Relaxed structures from a DFT study of F on Se's site in InSe (R3m)

They can include metastable forms and reference structures, such as a clean host or a free molecule. Learned potentials proposed many of the starting structures, and made any amorphous part.

A periodic cell (FIn24Se23, charge +1), relaxed in r2SCAN+rVV10:
48
Lattice="-8.0384 2.3205 -8.4174 -2.0096 -8.1217 -8.4174 -10.048 1.1602 8.4174" pbc="T T T"
In -10.039 -5.794 -14.16
Se -10.047 -3.486 -12.866
Se -6.142 -5.808 -9.747
Se -12.027 -2.385 -9.742
Se -8.093 -2.405 -9.745
F -10.057 -5.783 -8.804
In -16.039 -4.658 -8.521
In -10.051 -1.141 -8.482
In -12.061 -4.639 -8.353
In -8.051 -4.642 -8.348
In -16.06 -4.644 -5.729
In -4.026 -4.639 -5.712
In -14.067 -1.159 -5.718
In -6.024 -1.159 -5.709
In -10.037 -1.139 -5.696
In -8.057 -4.652 -5.55
In -12.041 -4.647 -5.552
Se -6.019 1.173 -4.461
Se -14.09 -5.818 -4.391
Se -6.002 -5.814 -4.393
Se -16.065 -2.329 -4.445
Se -12.051 -2.279 -4.404
Se -8.032 -2.287 -4.4
Se -4.026 -2.329 -4.418
Se -14.032 1.15 -4.416
Se -10.014 1.178 -4.424
Se -10.048 -5.792 -4.266
Se -12.084 -4.618 -1.365
Se -8.045 -4.645 -1.365
Se -14.073 -1.164 -1.364
Se -2.013 -1.163 -1.376
Se -16.058 2.29 -1.357
Se -9.992 -1.084 -1.318
Se -6.073 -1.1 -1.318
Se -11.949 2.309 -1.343
In -14.116 -3.483 -0.087
In -10.055 -3.471 -0.088
In -6.036 -3.488 -0.096
In -16.094 -0.034 -0.081
In -12.072 -0.014 -0.06
In -4.004 -0.013 -0.061
In -8.035 0.009 0.067
In -10.043 -3.499 2.701
In -12.067 -0.01 2.731
In -3.99 0.002 2.721
In -8.041 0.036 2.87
Se -10.063 -1.194 4.012
In -10.038 1.163 8.309

A periodic cell (FIn24Se23, charge -1), relaxed in r2SCAN+rVV10:
48
Lattice="-8.0384 2.3205 -8.4174 -2.0096 -8.1217 -8.4174 -10.048 1.1602 8.4174" pbc="T T T"
In -10.036 -5.805 -14.087
Se -10.055 -3.504 -12.779
Se -8.027 -2.17 -9.758
Se -6.278 -5.72 -9.669
Se -12.031 -2.292 -9.741
In -11.483 -4.687 -8.559
In -8.548 -4.559 -8.582
In -15.904 -4.669 -8.463
In -10.057 -1.08 -8.487
In -4.188 -4.636 -8.437
In -14.028 -1.196 -8.448
In -12.001 -4.677 -5.77
In -7.957 -4.597 -5.781
In -16.022 -4.67 -5.675
In -14.027 -1.17 -5.661
In -10.03 -1.157 -5.689
In -4.056 -4.664 -5.635
In -18.089 -1.188 -5.625
In -6.048 -1.144 -5.648
Se -14.01 -5.81 -4.397
Se -9.979 -5.787 -4.4
Se -16.042 -2.34 -4.404
Se -12.022 -2.348 -4.42
Se -8.043 -2.284 -4.366
Se -4.016 -2.317 -4.4
Se -14.045 1.141 -4.369
Se -10.027 1.163 -4.391
Se -6.004 1.191 -4.389
Se -6.028 -5.799 -4.313
Se -8.038 -4.653 -1.268
Se -12.165 -4.635 -1.283
Se -10.099 -1.306 -1.314
Se -6.022 -1.172 -1.297
Se -14.07 -1.136 -1.26
Se -2.058 -1.054 -1.283
Se -15.999 2.388 -1.288
Se -11.801 2.34 -1.236
F -8.396 1.557 -0.977
In -12.04 -6.953 -0.039
In -10.116 -3.585 0.005
In -8.1 -0.276 0.016
In -12.006 0.003 -0.033
In -16.086 0.051 -0.02
In -4.088 0.093 0.007
In -12.043 -0.006 2.755
In -8.015 0.025 2.797
In -4.013 0.035 2.801
Se -10.03 -1.175 4.034

A periodic cell (FIn24Se23, atomic moments summing to 0.6 μB), relaxed in r2SCAN+rVV10:
48
Lattice="-8.0384 2.3205 -8.4174 -2.0096 -8.1217 -8.4174 -10.048 1.1602 8.4174" pbc="T T T"
In -10.04 -5.815 -14.132
Se -10.033 -3.524 -12.812
Se -6.117 -5.784 -9.704
Se -12.012 -2.361 -9.716
Se -8.045 -2.334 -9.73
F -10.417 -6.105 -9.206
In -16.034 -4.655 -8.465
In -8.334 -4.748 -8.528
In -6.04 -1.195 -8.457
In -10.017 -1.148 -8.463
In -11.986 -4.672 -8.409
In -4.081 -4.66 -8.444
In -16.063 -4.651 -5.672
In -7.976 -4.614 -5.715
In -14.045 -1.168 -5.686
In -6.021 -1.158 -5.665
In -10.015 -1.139 -5.674
In -12.002 -4.661 -5.616
In -4.026 -4.667 -5.648
Se -14.048 -5.814 -4.398
Se -9.98 -5.785 -4.365
Se -6.008 -5.833 -4.36
Se -16.044 -2.331 -4.409
Se -12.026 -2.31 -4.411
Se -8.023 -2.295 -4.383
Se -4.013 -2.336 -4.387
Se -14.035 1.143 -4.396
Se -10.002 1.171 -4.38
Se -6.03 1.175 -4.404
Se -12.074 -4.626 -1.309
Se -8.024 -4.643 -1.31
Se -14.06 -1.177 -1.3
Se -10.037 -1.152 -1.309
Se -2.024 -1.156 -1.333
Se -6.05 -1.101 -1.309
Se -16.039 2.308 -1.307
Se -11.975 2.302 -1.284
In -6.011 -3.469 -0.069
In -10.049 -3.492 -0.041
In -12.057 -0.023 -0.022
In -8.07 -0.038 0.013
In -4.014 0.031 -0.037
In -10.039 -3.51 2.758
In -12.051 -0.019 2.765
In -8.004 0.033 2.806
In -3.987 -0.008 2.76
Se -10.021 -1.177 4.015
In -10.044 1.156 8.333

A periodic cell (FIn24Se23, charge +1), relaxed in r2SCAN+rVV10:
48
Lattice="-8.0384 2.3205 -8.4174 -2.0096 -8.1217 -8.4174 -10.048 1.1602 8.4174" pbc="T T T"
In -10.049 -5.803 -16.803
In -10.031 -5.792 -14.019
Se -10.069 -3.454 -12.754
Se -10.059 -5.802 -9.835
Se -6.01 -5.815 -9.714
Se -12.075 -2.293 -9.696
Se -8.034 -2.295 -9.707
In -8.071 -4.659 -8.55
In -12.034 -4.65 -8.539
In -16.07 -4.636 -8.374
In -4.029 -4.639 -8.405
In -14.076 -1.166 -8.373
In -10.049 -1.147 -8.426
In -8.053 -4.662 -5.75
In -12.05 -4.627 -5.742
In -16.038 -4.649 -5.584
In -4.067 -4.637 -5.611
In -14.075 -1.174 -5.574
In -10.04 -1.153 -5.64
In -6.037 -1.188 -5.614
F -10.045 -5.799 -5.278
Se -6.127 -5.814 -4.358
Se -8.079 -2.415 -4.374
Se -14.093 1.223 -4.373
Se -13.95 -5.797 -4.342
Se -12.007 -2.38 -4.35
Se -16.082 -2.326 -4.3
Se -4.021 -2.325 -4.322
Se -6.006 1.136 -4.331
Se -10.04 1.152 -4.336
Se -14.07 -1.161 -1.266
Se -10.07 -1.183 -1.268
Se -6.02 -1.184 -1.27
Se -1.989 -1.153 -1.284
Se -12.082 2.305 -1.268
Se -12.053 -4.641 -1.233
Se -8.044 -4.641 -1.23
Se -16.067 2.34 -1.239
In -8.044 0.036 -0.119
In -10.05 -3.486 0.047
In -16.072 0.008 0.009
In -12.068 -0.009 0.022
In -4.003 -0.01 -0.013
In -8.038 0.005 2.681
In -10.041 -3.451 2.834
In -12.058 -0.011 2.813
In -3.995 -0.008 2.771
Se -9.984 -1.079 4.085

A periodic cell (FIn24Se23, charge -1), relaxed in r2SCAN+rVV10:
48
Lattice="-8.0384 2.3205 -8.4174 -2.0096 -8.1217 -8.4174 -10.048 1.1602 8.4174" pbc="T T T"
In -10.105 -5.814 -14.02
Se -9.995 -3.468 -12.795
Se -10.14 -5.764 -9.698
Se -6.055 -5.801 -9.683
Se -12.094 -2.289 -9.733
Se -8.057 -2.325 -9.677
In -8.124 -4.675 -8.459
In -16.087 -4.64 -8.452
In -10.099 -1.173 -8.431
In -12.18 -4.582 -8.305
In -16.104 -4.635 -5.664
In -7.836 -4.65 -5.67
In -3.928 -4.64 -5.696
In -14.031 -1.16 -5.61
In -10.098 -1.24 -5.642
In -6.049 -1.156 -5.65
In -11.858 -5.053 -5.497
F -9.042 -5.982 -4.546
Se -14.229 1.248 -4.455
Se -5.868 -5.811 -4.38
Se -12.039 -2.502 -4.411
Se -8.048 -2.366 -4.378
Se -4.062 -2.351 -4.381
Se -16.067 -2.318 -4.378
Se -10.108 1.099 -4.376
Se -6.068 1.155 -4.371
Se -14.182 -5.822 -4.346
Se -12.033 -4.662 -1.295
Se -8.046 -4.63 -1.287
Se -2.037 -1.158 -1.263
Se -14.085 -1.141 -1.301
Se -10.059 -1.123 -1.26
Se -12.108 2.315 -1.33
Se -16.124 2.352 -1.287
Se -6.085 -1.13 -1.237
In -14.057 -3.473 -0.063
In -10.041 -3.45 -0.02
In -6.034 -3.47 0.01
In -16.094 0.021 -0.027
In -12.083 0.033 -0.002
In -4.053 -0.005 0.013
In -0.039 0 0.025
In -8.076 0.068 0.1
In -10.004 -3.422 2.769
In -12.108 0.006 2.799
In -4.091 -0.019 2.801
In -8.243 0.5 2.905
Se -10.081 -1.123 4.068

A periodic cell (FIn24Se23, atomic moments summing to 0.5 μB), relaxed in r2SCAN+rVV10:
48
Lattice="-8.0384 2.3205 -8.4174 -2.0096 -8.1217 -8.4174 -10.048 1.1602 8.4174" pbc="T T T"
In -10.067 -5.788 -16.785
In -10.051 -5.782 -13.998
Se -10.047 -3.443 -12.745
Se -10.116 -5.772 -9.75
Se -6.034 -5.804 -9.702
Se -12.074 -2.282 -9.726
Se -8.05 -2.296 -9.683
In -8.089 -4.654 -8.499
In -16.077 -4.647 -8.405
In -12.125 -4.605 -8.417
In -4.037 -4.633 -8.409
In -10.077 -1.147 -8.42
In -6.05 -1.139 -8.386
In -8.024 -4.681 -5.703
In -11.873 -4.756 -5.576
In -16.05 -4.65 -5.615
In -4.034 -4.63 -5.616
In -14.045 -1.179 -5.621
In -10.069 -1.184 -5.628
In -6.053 -1.163 -5.59
F -9.6 -6.027 -4.944
Se -6.054 -5.811 -4.357
Se -8.078 -2.401 -4.361
Se -14.091 1.184 -4.373
Se -14.028 -5.793 -4.335
Se -12.046 -2.365 -4.346
Se -16.071 -2.317 -4.35
Se -4.019 -2.315 -4.338
Se -10.055 1.143 -4.344
Se -6.028 1.165 -4.322
Se -14.101 -1.151 -1.257
Se -10.077 -1.159 -1.273
Se -6.051 -1.151 -1.278
Se -2.007 -1.142 -1.265
Se -12.096 2.307 -1.307
Se -12.06 -4.636 -1.243
Se -8.057 -4.635 -1.245
Se -16.103 2.343 -1.241
In -8.07 0.049 -0.059
In -10.055 -3.465 0.031
In -6.032 -3.471 0.004
In -12.085 0.01 0.004
In -4.031 -0.002 -0.006
In -8.018 0.028 2.74
In -10.039 -3.435 2.82
In -12.064 0.027 2.799
In -4.018 -0.011 2.784
Se -10.011 -1.08 4.081

A periodic cell (FIn24Se23, charge +1), relaxed in r2SCAN+rVV10:
48
Lattice="-8.0384 2.3205 -8.4174 -2.0096 -8.1217 -8.4174 -10.048 1.1602 8.4174" pbc="T T T"
In -10.053 -5.839 -14.171
Se -10.071 -3.54 -12.864
Se -6.178 -5.835 -9.765
Se -12.041 -2.402 -9.762
Se -8.096 -2.389 -9.775
F -10.073 -5.477 -8.899
In -16.029 -4.722 -8.517
In -4.098 -4.685 -8.52
In -14.068 -1.235 -8.503
In -10.068 -1.167 -8.488
In -12.045 -4.643 -8.374
In -8.079 -4.615 -8.391
In -16.076 -4.693 -5.724
In -4.038 -4.684 -5.723
In -14.068 -1.208 -5.703
In -10.049 -1.177 -5.699
In -6.04 -1.191 -5.723
In -12.071 -4.675 -5.585
In -8.052 -4.669 -5.605
Se -6.041 1.133 -4.46
Se -14.097 -5.853 -4.393
Se -6.024 -5.84 -4.407
Se -16.077 -2.374 -4.447
Se -4.043 -2.369 -4.439
Se -12.049 -2.325 -4.399
Se -8.041 -2.324 -4.412
Se -14.032 1.103 -4.403
Se -10.024 1.141 -4.428
Se -10.051 -5.815 -4.32
Se -12.111 -4.67 -1.372
Se -14.075 -1.199 -1.363
Se -2.056 -1.187 -1.367
Se -16.06 2.264 -1.364
Se -8.049 -4.704 -1.346
Se -10.02 -1.182 -1.333
Se -6.073 -1.174 -1.331
Se -11.93 2.258 -1.338
In -10.087 -3.563 -0.083
In -16.099 -0.058 -0.096
In -12.068 -0.061 -0.059
In -4.043 -0.021 -0.057
In -8.054 -0.291 0.12
In -10.065 -3.554 2.711
In -12.078 -0.044 2.73
In -4.004 -0.029 2.727
In -8.045 -0.012 2.911
Se -10.081 -1.241 4.01
In -10.06 1.113 8.297

A periodic cell (FIn24Se23, atomic moments summing to 0.6 μB), relaxed in r2SCAN+rVV10:
48
Lattice="-8.0384 2.3205 -8.4174 -2.0096 -8.1217 -8.4174 -10.048 1.1602 8.4174" pbc="T T T"
In -10.032 -5.82 -14.113
Se -10.034 -3.522 -12.808
Se -6.024 -5.845 -9.743
Se -8.084 -2.517 -9.68
Se -12.043 -2.359 -9.726
F -10.361 -5.673 -9.129
In -16.07 -4.685 -8.469
In -6.059 -1.27 -8.464
In -8.181 -4.917 -8.448
In -12.152 -4.604 -8.376
In -10.022 -1.217 -8.441
In -16.063 -4.668 -5.676
In -4.011 -4.677 -5.669
In -14.055 -1.167 -5.676
In -10.03 -1.178 -5.651
In -6.035 -1.196 -5.669
In -12.037 -4.668 -5.58
In -8.035 -4.669 -5.635
Se -14.072 -5.831 -4.37
Se -6.004 -5.847 -4.387
Se -4.022 -2.356 -4.391
Se -16.054 -2.344 -4.408
Se -12.048 -2.318 -4.376
Se -8.033 -2.331 -4.366
Se -14.031 1.143 -4.39
Se -10.007 1.146 -4.39
Se -6.021 1.139 -4.411
Se -10.035 -5.818 -4.319
Se -8.034 -4.663 -1.3
Se -12.012 -4.633 -1.309
Se -14.038 -1.188 -1.303
Se -1.973 -1.22 -1.315
Se -6.021 -1.148 -1.315
Se -16.07 2.243 -1.302
Se -12.025 2.294 -1.323
Se -9.922 -1.05 -1.238
In -6.027 -3.476 -0.052
In -3.979 -0.04 -0.054
In -14.067 -3.516 -0.046
In -10.011 -3.433 -0.034
In -12.031 -0.017 -0.022
In -7.902 0.228 -0.003
In -3.984 -0.032 2.739
In -10.042 -3.506 2.757
In -12.052 -0.034 2.771
In -8.038 -0.006 2.803
Se -10.047 -1.205 4.056
In -10.023 1.147 8.355

A periodic cell (FIn24Se23, charge -1), relaxed in r2SCAN+rVV10:
48
Lattice="-8.0384 2.3205 -8.4174 -2.0096 -8.1217 -8.4174 -10.048 1.1602 8.4174" pbc="T T T"
In -10.075 -5.795 -14.041
Se -10.03 -3.486 -12.742
Se -5.873 -5.813 -9.667
Se -8.073 -2.356 -9.669
Se -12.053 -2.515 -9.61
F -9.051 -5.95 -9.44
In -11.885 -5.056 -8.528
In -16.118 -4.629 -8.381
In -10.113 -1.242 -8.379
In -6.064 -1.162 -8.404
In -7.8 -4.627 -8.344
In -12.165 -4.587 -5.72
In -16.08 -4.656 -5.594
In -8.097 -4.675 -5.56
In -4.016 -4.638 -5.573
In -14.05 -1.159 -5.637
In -10.095 -1.171 -5.584
In -6.048 -1.159 -5.611
Se -16.077 -2.313 -4.356
Se -14.12 1.174 -4.388
Se -14.104 -5.831 -4.297
Se -10.126 -5.773 -4.345
Se -6.034 -5.812 -4.33
Se -12.085 -2.302 -4.282
Se -8.054 -2.326 -4.345
Se -4.032 -2.308 -4.331
Se -10.064 1.172 -4.331
Se -6.064 1.162 -4.343
Se -12.014 -4.657 -1.256
Se -14.123 -1.196 -1.257
Se -10.086 -1.122 -1.296
Se -16.13 2.32 -1.251
Se -12.182 2.316 -1.283
Se -8.04 -4.633 -1.248
Se -2.076 -1.232 -1.242
Se -6.202 -1.063 -1.168
In -8.269 0.513 -0.117
In -6.007 -3.472 -0.013
In -10.025 -3.426 0.009
In -12.115 0.006 -0.03
In -4.091 -0.026 -0.002
In -0.066 -0.027 0.008
In -13.973 -3.486 0.061
In -8.056 0.061 2.675
In -10.048 -3.463 2.795
In -12.079 0.016 2.774
In -4.046 -0.008 2.791
Se -10.046 -1.133 4.029

A periodic cell (FIn24Se23, charge -1), relaxed in r2SCAN+rVV10:
48
Lattice="-8.0384 2.3205 -8.4174 -2.0096 -8.1217 -8.4174 -10.048 1.1602 8.4174" pbc="T T T"
In -10.041 -5.771 -14.144
Se -10.033 -3.472 -12.844
Se -5.95 -5.814 -9.798
Se -12.112 -2.239 -9.771
Se -8.106 -2.546 -9.723
F -10.62 -5.264 -9.348
In -8.308 -5.084 -8.624
In -16.143 -4.638 -8.468
In -6.101 -1.282 -8.502
In -10.025 -1.225 -8.492
In -12.313 -4.443 -8.392
In -8.031 -4.621 -5.826
In -16.081 -4.628 -5.676
In -4.023 -4.648 -5.715
In -10.025 -1.151 -5.697
In -6.065 -1.164 -5.705
In -14.051 -1.097 -5.671
In -12.042 -4.62 -5.616
Se -4.024 -2.312 -4.456
Se -10.03 1.192 -4.454
Se -14.077 -5.791 -4.397
Se -10.028 -5.783 -4.426
Se -6.026 -5.798 -4.448
Se -16.07 -2.29 -4.435
Se -12.042 -2.269 -4.397
Se -8.045 -2.325 -4.414
Se -14.041 1.208 -4.407
Se -6.046 1.171 -4.427
Se -5.987 -1.157 -1.379
Se -11.96 -4.573 -1.332
Se -8.042 -4.611 -1.292
Se -1.944 -1.2 -1.332
Se -14.021 -1.137 -1.307
Se -9.864 -0.92 -1.259
Se -16.098 2.256 -1.328
Se -12.117 2.371 -1.348
In -7.742 0.503 -0.173
In -12.025 -6.921 -0.093
In -14.043 -3.486 -0.085
In -9.985 -3.303 -0.062
In -3.973 -0.008 -0.121
In -11.997 0.061 -0.056
In -6.049 -3.388 -0.036
In -8.035 0.009 2.621
In -10.05 -3.424 2.729
In -12.034 0.009 2.734
In -4.017 0.019 2.679
Se -10.027 -1.133 4.028

A periodic cell (FIn64Se63, atomic moments summing to 0.5 μB), relaxed in r2SCAN+rVV10:
128
Lattice="-16.0767 0 0 -8.0384 -13.9229 0 -8.0384 -4.641 16.8348" pbc="T T T"
In -24.111 -13.919 2.747
In -20.102 -13.917 2.772
In -16.075 -13.917 2.767
In -12.051 -13.922 2.768
In -22.111 -10.445 2.774
In -18.084 -10.437 2.762
In -14.065 -10.438 2.763
In -10.04 -10.446 2.77
In -20.095 -6.953 2.763
In -16.078 -6.958 2.762
In -12.052 -6.955 2.769
In -8.041 -6.953 2.766
In -18.086 -3.469 2.769
In -14.07 -3.47 2.768
In -10.05 -3.474 2.767
In -6.028 -3.474 2.763
Se -20.095 -11.597 4.039
Se -16.076 -11.597 4.038
Se -12.058 -11.601 4.035
Se -18.089 -8.118 4.037
Se -14.068 -8.118 4.033
Se -10.048 -8.126 4.042
Se -6.032 -8.117 4.032
Se -16.08 -4.639 4.035
Se -12.064 -4.635 4.041
Se -8.041 -4.634 4.038
Se -4.02 -4.635 4.038
Se -14.08 -1.152 4.045
Se -10.051 -1.155 4.038
Se -6.027 -1.157 4.04
Se -1.999 -1.15 4.041
Se -8.04 -11.619 4.051
Se -20.182 -13.887 7.129
Se -16.078 -13.903 7.124
Se -11.988 -13.926 7.116
Se -9.986 -10.506 7.116
Se -22.092 -10.436 7.097
Se -18.081 -10.437 7.123
Se -14.052 -10.441 7.098
Se -16.067 -6.957 7.107
Se -12.045 -6.956 7.11
Se -20.086 -6.949 7.114
Se -8.036 -6.941 7.108
Se -18.08 -3.455 7.102
Se -10.061 -3.455 7.116
Se -6.03 -3.469 7.117
Se -14.106 -3.407 7.127
F -24.518 -14.243 7.663
In -22.353 -12.814 8.33
In -20.101 -16.192 8.392
In -16.081 -16.225 8.386
In -26.066 -12.808 8.431
In -18.14 -12.76 8.385
In -14.036 -12.761 8.367
In -24.079 -9.268 8.373
In -20.104 -9.289 8.388
In -16.061 -9.281 8.383
In -12.025 -9.301 8.36
In -18.078 -5.793 8.373
In -14.063 -5.778 8.366
In -10.041 -5.778 8.383
In -6.019 -5.793 8.385
In -4.021 -2.32 8.392
In -16.128 -2.347 8.453
In -28.126 -16.235 11.183
In -24.103 -16.187 11.246
In -20.078 -16.214 11.182
In -16.075 -16.234 11.175
In -26.072 -12.777 11.231
In -18.102 -12.764 11.177
In -14.048 -12.757 11.157
In -22.042 -12.724 11.172
In -24.088 -9.271 11.163
In -20.105 -9.278 11.177
In -16.07 -9.279 11.172
In -12.046 -9.277 11.15
In -22.098 -5.787 11.173
In -18.075 -5.789 11.162
In -14.063 -5.788 11.156
In -10.037 -5.78 11.17
Se -16.063 -13.907 12.428
Se -18.085 -10.434 12.437
Se -14.05 -10.438 12.43
Se -10.038 -10.428 12.427
Se -16.068 -6.953 12.432
Se -12.056 -6.957 12.42
Se -8.035 -6.952 12.438
Se -20.083 -6.946 12.436
Se -14.054 -3.478 12.442
Se -6.025 -3.468 12.448
Se -24.069 -13.893 12.511
Se -20.066 -13.934 12.505
Se -12.05 -13.917 12.453
Se -22.107 -10.399 12.488
Se -18.082 -3.477 12.453
Se -10.043 -3.471 12.456
Se -28.127 -16.24 15.541
Se -24.107 -16.242 15.54
Se -20.087 -16.24 15.54
Se -16.065 -16.232 15.536
Se -26.118 -12.754 15.537
Se -22.094 -12.756 15.545
Se -18.075 -12.758 15.54
Se -14.06 -12.759 15.543
Se -24.107 -9.273 15.543
Se -20.083 -9.277 15.538
Se -16.068 -9.276 15.537
Se -12.049 -9.276 15.533
Se -22.091 -5.8 15.535
Se -18.078 -5.795 15.54
Se -14.059 -5.797 15.533
Se -10.042 -5.799 15.543
In -26.116 -15.076 16.807
In -22.096 -15.079 16.81
In -18.076 -15.077 16.812
In -14.057 -15.078 16.817
In -24.107 -11.594 16.809
In -20.082 -11.594 16.813
In -16.068 -11.594 16.812
In -12.05 -11.593 16.808
In -22.092 -8.117 16.811
In -18.075 -8.115 16.811
In -14.057 -8.115 16.806
In -10.042 -8.119 16.815
In -20.087 -4.636 16.816
In -16.065 -4.639 16.811
In -12.052 -4.636 16.813
In -8.025 -4.633 16.796

A periodic cell (FIn64Se63, charge +1), relaxed in r2SCAN+rVV10:
128
Lattice="-16.0767 0 0 -8.0384 -13.9229 0 -8.0384 -4.641 16.8348" pbc="T T T"
In -24.112 -13.917 2.72
In -20.099 -13.918 2.755
In -16.069 -13.919 2.769
In -12.053 -13.917 2.76
In -22.104 -10.442 2.758
In -18.084 -10.437 2.762
In -14.066 -10.439 2.763
In -10.045 -10.442 2.759
In -20.093 -6.955 2.769
In -16.077 -6.955 2.763
In -12.054 -6.957 2.767
In -8.037 -6.958 2.766
In -18.082 -3.474 2.76
In -14.066 -3.473 2.756
In -10.046 -3.475 2.765
In -6.025 -3.475 2.769
Se -20.095 -11.601 4.031
Se -16.077 -11.597 4.036
Se -12.056 -11.599 4.033
Se -8.036 -11.616 4.025
Se -18.084 -8.119 4.037
Se -14.068 -8.117 4.033
Se -10.046 -8.125 4.039
Se -6.027 -8.125 4.036
Se -16.074 -4.634 4.033
Se -12.06 -4.634 4.037
Se -8.038 -4.637 4.04
Se -4.012 -4.633 4.043
Se -10.052 -1.151 4.034
Se -6.019 -1.153 4.045
Se -14.082 -1.148 4.024
Se -1.992 -1.146 4.024
Se -16.078 -13.93 7.126
Se -18.093 -10.443 7.111
Se -14.058 -10.442 7.108
Se -20.1 -6.956 7.128
Se -16.073 -6.954 7.111
Se -12.052 -6.956 7.129
Se -8.04 -6.966 7.125
Se -10.055 -3.477 7.127
Se -6.02 -3.476 7.126
Se -20.196 -13.929 7.152
Se -11.962 -13.927 7.153
Se -22.163 -10.523 7.155
Se -9.998 -10.522 7.154
Se -18.041 -3.394 7.153
Se -14.116 -3.395 7.154
F -24.117 -13.913 8.01
In -18.107 -12.762 8.378
In -14.05 -12.759 8.378
In -20.107 -9.297 8.38
In -16.075 -9.282 8.386
In -12.05 -9.295 8.384
In -8.041 -9.263 8.426
In -18.073 -5.786 8.382
In -14.076 -5.785 8.386
In -10.042 -5.797 8.407
In -6.035 -5.797 8.405
In -12.047 -2.329 8.425
In -8.038 -2.327 8.404
In -4.031 -2.327 8.427
In -24.117 -16.236 8.531
In -26.117 -12.766 8.526
In -22.116 -12.768 8.529
In -28.146 -16.246 11.207
In -20.083 -16.243 11.204
In -16.077 -16.243 11.188
In -18.086 -12.758 11.167
In -14.068 -12.757 11.167
In -24.114 -9.267 11.205
In -20.091 -9.28 11.168
In -16.078 -9.281 11.173
In -12.068 -9.278 11.173
In -22.105 -5.798 11.188
In -18.085 -5.803 11.171
In -14.071 -5.806 11.175
In -10.044 -5.797 11.191
In -24.115 -16.207 11.323
In -26.104 -12.771 11.317
In -22.133 -12.774 11.321
Se -16.078 -13.912 12.439
Se -18.088 -10.443 12.441
Se -14.071 -10.444 12.445
Se -20.089 -6.966 12.443
Se -16.081 -6.961 12.445
Se -12.063 -6.963 12.445
Se -20.077 -13.922 12.477
Se -12.079 -13.925 12.478
Se -22.097 -10.42 12.476
Se -10.057 -10.416 12.475
Se -8.035 -6.954 12.468
Se -18.101 -3.494 12.477
Se -14.05 -3.493 12.474
Se -10.043 -3.48 12.469
Se -6.035 -3.482 12.469
Se -24.122 -13.916 12.604
Se -28.127 -16.235 15.535
Se -20.089 -16.238 15.539
Se -16.071 -16.226 15.526
Se -26.125 -12.752 15.55
Se -18.078 -12.755 15.536
Se -14.062 -12.754 15.54
Se -24.11 -9.274 15.538
Se -20.086 -9.276 15.537
Se -16.067 -9.275 15.542
Se -12.052 -9.275 15.539
Se -22.087 -5.799 15.523
Se -18.077 -5.799 15.539
Se -14.061 -5.798 15.54
Se -10.047 -5.797 15.527
Se -24.108 -16.243 15.552
Se -22.093 -12.752 15.551
In -26.122 -15.077 16.814
In -22.094 -15.078 16.816
In -18.078 -15.075 16.809
In -14.061 -15.077 16.808
In -24.109 -11.592 16.815
In -20.079 -11.591 16.817
In -16.071 -11.596 16.815
In -12.059 -11.59 16.819
In -22.096 -8.114 16.806
In -18.079 -8.118 16.814
In -14.059 -8.116 16.816
In -10.043 -8.112 16.81
In -20.087 -4.635 16.805
In -16.069 -4.644 16.819
In -12.051 -4.637 16.809
In -8.027 -4.634 16.776
